Tetragonal Hf4FeZn from first principles

This crystal was built from Ti4FeZn (P4/mmm) by replacing Ti by Hf.

Our DFT code relaxed the cell in PBEsol, with our DFT code's soft PAW datasets, plane waves to 420 eV, Gaussian smearing of 0.1 eV. That geometry also served for r2SCAN (GPAW). A copy was also relaxed with the hybrid HSE06 (our DFT code) and the machine-learned potential MACE-MPA-0.

Computing times, on virtual CPUs of a shared AMD EPYC server
Method | k-points | One run
PBEsol (our DFT code) | 12×12×4 | 46 s on 1 CPU
r2SCAN (GPAW) | 12×12×4 | not given
r2SCAN-L (VASP) | 12×12×4 | not given
HSE06 (our DFT code) | 10×10×3 | 89 s on 6 CPUs
MACE-MPA-0 | n/a | under 1 s on 1 CPU
PBEsol+DMFT (w2dynamics) | 14×14×4 | not given
One run is the wall time to compute the 6-atom cell from scratch, at fixed geometry with those k-points, plus any analysis of its bands, orbitals and charges, which differs between methods. DMFT's k-points and times are for primitive cells, which can have fewer atoms, and one run covers its bands and all the iterations of its loop.

The properties listed below are for a state with no moment on Fe. HSE06 tends to make a metal's bands too wide and its moments too large, so a GGA is often nearer to measurement. The density of states is a broadened average over interpolated bands, and can be 20% or more from the value at the Fermi level itself.

The crystal is tetragonal (P4/mmm). Its primitive cell in extended XYZ format, in Å:
6
Lattice="3.1421 0 0 0 3.1421 0 0 0 10.9092" pbc="T T T"
Hf 0 0 3.629
Hf 0 0 7.28
Hf 1.571 1.571 1.548
Hf 1.571 1.571 9.361
Fe 0 0 0
Zn 1.571 1.571 5.455

Formation energy (eV/atom): PBEsol gives −0.179, HSE06 gives −0.005, MACE-MPA-0 gives −0.155
Volume per atom (Å³): PBEsol gives 17.95, HSE06 gives 18.76, MACE-MPA-0 gives 18.50
Bulk modulus (GPa): MACE-MPA-0 gives 114
Density of states at E_F (states/eV per atom): PBEsol gives 0.61, HSE06 gives 0.46, r2SCAN gives 0.53
Highest phonon at Γ (cm⁻¹): PBEsol gives 184, MACE-MPA-0 gives 170

It has no band gap in PBEsol, and the states at the Fermi level are mainly Hf d and Fe d. It has none in HSE06 either. Dynamical mean-field theory (PBEsol+DMFT in w2dynamics; U = 6.6 eV and J = 0.82 eV on Fe d) describes the paramagnet at 600 K. Such results depend on U and J. The paramagnet is a Fermi liquid. It has a mass enhancement of 1.1 and no large unscreened d moment.

At 0 K, PBEsol finds no imaginary vibration at the zone centre.